Ag2ZnIn (R3m)

The starting structure is a calculated one from the Alexandria database (agm005115936).

How was it computed?
Our DFT code relaxed the cell in r2SCAN, with our DFT code's soft PAW datasets, plane waves to 500 eV, Gaussian smearing of 0.1 eV. A copy was also relaxed with PBEsol (our DFT code).

Computing times, on virtual CPUs of a shared AMD EPYC server
Method | k-points | One run
r2SCAN (our DFT code) | 9×9×9 | 55 s on 1 CPU
PBEsol (our DFT code) | 9×9×9 | 35 s on 1 CPU
rMS-RPBEl (VASP) | 9×9×9 | not given
LAK (VASP) | 9×9×9 | not given
HSE06 (our DFT code) | 7×7×7 | 90 s on 2 CPUs
HSEsol (our DFT code) | 7×7×7 | 94 s on 2 CPUs
One run is the wall time to compute the 4-atom cell from scratch, at fixed geometry with those k-points, plus any analysis of its bands, orbitals and charges, which differs between methods.

The plasma energy is the unscreened one, from the bands' slopes on the Fermi surface, which was sampled on a fine grid of its own, and not on the k-mesh. It is not the plasmon's energy, which is shifted by transitions between bands. Among metals that have been measured, Drude fits to optical data mostly come within 10% of such values for simple and noble metals. They are up to about 40% lower for transition metals and their compounds, and lower still for strongly correlated ones. The mean over directions is a root mean square. The resistivity is only the part that phonons cause in a perfect, ordered crystal, by the Boltzmann equation with harmonic phonons and no thermal expansion. In tests, half of 74 compounds measured 1.1 to 2 times r2SCAN's value, or 1.2 to 2.1 times PBEsol's, in part from their defects. A quarter measured more, carbides often several times as much, and a few about a third less than was computed. The mean over directions is the inverse of the mean conductivity, and is near a polycrystal's value.

What does the calculation predict?
Property | r2SCAN | PBEsol
Formation energy (eV/atom) | 0.038 | 0.037
Volume per atom (Å³) | 19.37 | 18.76
Resistivity from phonons at 300 K (mean over directions), in μΩ cm | 9.13 | 8.56
Drude plasma energy (mean over directions), in eV | 7.65 | 7.64

It has no band gap in r2SCAN. It has none in HSE06 or HSEsol either. PBEsol+D3(BJ) in the program VASP has no result, as it relaxes the parent to another structure.

What is known of its stability?
At 0 K, r2SCAN finds no imaginary vibration in a supercell of 256 atoms. In r2SCAN it is unstable against its elements.

Where are the atoms?
The crystal is trigonal, R3m (No. 160, hexagonal axes), with a = 4.467 Å, c = 13.455 Å. Its sites are Zn 3a (0, 0, 0.5815); Ag 3a (0, 0, 0.9996), 3a (0, 0, 0.2130); In 3a (0, 0, 0.7843).